Relaxed structures: GeTiCSn

Biaxial strain was applied to GeTiCSn in the (001) plane. Positive strain is tensile. Indices refer to the conventional cell of the ordered crystal (Pmm2). On the tetragonal axes of the simpler crystal in which Ti and Sn aren't told apart, (001) is of the type {001}. The atoms and the rest of the lattice relaxed, so that the only stress is the imposed one.

GeTiCSn (Pmm2), relaxed in PBE (VASP):
{"group": "Pmm2", "cell": {"a": 3.458, "b": 3.488, "c": 6.53}, "sites": [["C", "1a", 0, 0, 0.9817], ["Ge", "1d", 0.5, 0.5, 0.5112], ["Sn", "1c", 0.5, 0, 0.1823], ["Ti", "1b", 0, 0.5, 0.8248]]}

GeTiCSn (Pmm2), -1% biaxial strain in the (001) plane, relaxed in PBE (VASP):
{"group": "Pmm2", "cell": {"a": 3.424, "b": 3.453, "c": 6.589}, "sites": [["C", "1a", 0, 0, 0.9823], ["Ge", "1d", 0.5, 0.5, 0.511], ["Sn", "1c", 0.5, 0, 0.183], ["Ti", "1b", 0, 0.5, 0.8237]]}

GeTiCSn (Pmm2), -0.5% biaxial strain in the (001) plane, relaxed in PBE (VASP):
{"group": "Pmm2", "cell": {"a": 3.441, "b": 3.47, "c": 6.56}, "sites": [["C", "1a", 0, 0, 0.982], ["Ge", "1d", 0.5, 0.5, 0.5112], ["Sn", "1c", 0.5, 0, 0.1826], ["Ti", "1b", 0, 0.5, 0.8242]]}

GeTiCSn (Pmm2), +0.5% biaxial strain in the (001) plane, relaxed in PBE (VASP):
{"group": "Pmm2", "cell": {"a": 3.476, "b": 3.505, "c": 6.5}, "sites": [["C", "1a", 0, 0, 0.9814], ["Ge", "1d", 0.5, 0.5, 0.5114], ["Sn", "1c", 0.5, 0, 0.1819], ["Ti", "1b", 0, 0.5, 0.8253]]}

GeTiCSn (Pmm2), +1% biaxial strain in the (001) plane, relaxed in PBE (VASP):
{"group": "Pmm2", "cell": {"a": 3.493, "b": 3.523, "c": 6.47}, "sites": [["C", "1a", 0, 0, 0.981], ["Ge", "1d", 0.5, 0.5, 0.5116], ["Sn", "1c", 0.5, 0, 0.1815], ["Ti", "1b", 0, 0.5, 0.8259]]}

GeTiCSn (Pmm2), +1% biaxial strain in the (001) plane, other dimensions held, relaxed in PBE (VASP):
{"group": "Pmm2", "cell": {"a": 3.493, "b": 3.523, "c": 6.53}, "sites": [["C", "1a", 0, 0, 0.9811], ["Ge", "1d", 0.5, 0.5, 0.5116], ["Sn", "1c", 0.5, 0, 0.1812], ["Ti", "1b", 0, 0.5, 0.8261]]}
